Orthorhombic MgSn2BiAs from first principles

This crystal was modelled from MgSn2Sb2 (Cmc21) by replacing Sb by As, then replacing 50% of the As by Bi in an ordered pattern.

Our DFT code relaxed the cell in PBEsol, with our DFT code's soft PAW datasets, plane waves to 420 eV, Gaussian smearing of 0.1 eV. That geometry also served for TASK (VASP). A copy was also relaxed with the machine-learned potential MACE-MPA-0.

Computing times, on virtual CPUs of a shared AMD EPYC server
Method | k-points | One run
PBEsol (our DFT code) | 7×5×7 | 1.8 min on 1 CPU
TASK (VASP) | 7×5×7 | not given
HSE06 (VASP) | 4×3×4 | not given
sX-LDA (VASP) | 4×3×4 | not given
MACE-MPA-0 | n/a | under 1 s on 1 CPU
One run is the wall time to compute the 10-atom cell from scratch, at fixed geometry with those k-points, plus any analysis of its bands, orbitals and charges, which differs between methods.

TASK is a meta-GGA for band gaps, whose exchange depends strongly on the kinetic energy density, with LDA correlation. The density of states is a broadened average over interpolated bands, and can be 20% or more from the value at the Fermi level itself.

The crystal is orthorhombic (Cmc21). Its primitive cell in JSON:
{"lattice_angstrom": [[4.5369, 0.0, 0.0], [0.0, 0.0, 6.6272], [2.2685, -8.7013, 0.0]], "species": ["Mg", "Mg", "Sn", "Sn", "Sn", "Sn", "As", "As", "Bi", "Bi"], "fractional": [[0.0918, 0.4924, 0.8165], [0.9082, 0.9924, 0.1835], [0.3224, 0.6406, 0.3551], [0.6776, 0.1406, 0.6449], [0.4747, 0.3075, 0.0506], [0.5253, 0.8075, 0.9494], [0.0644, 0.0939, 0.8713], [0.9356, 0.5939, 0.1287], [0.308, 0.121, 0.3841], [0.692, 0.621, 0.6159]]}

Property | PBEsol | MACE-MPA-0 | TASK
Formation energy (eV/atom) | −0.085 | −0.062 | n/a
Volume per atom (Å³) | 26.16 | 28.08 | n/a
Density of states within 0.4 eV of E_F (states/eV per atom) | 0.35 | n/a | 0.27

It has no band gap in PBEsol. r2SCAN in the program VASP has no result, as its relaxation didn't settle in 14 steps.

At 0 K, MACE-MPA-0 finds a vibration that is very soft or unstable.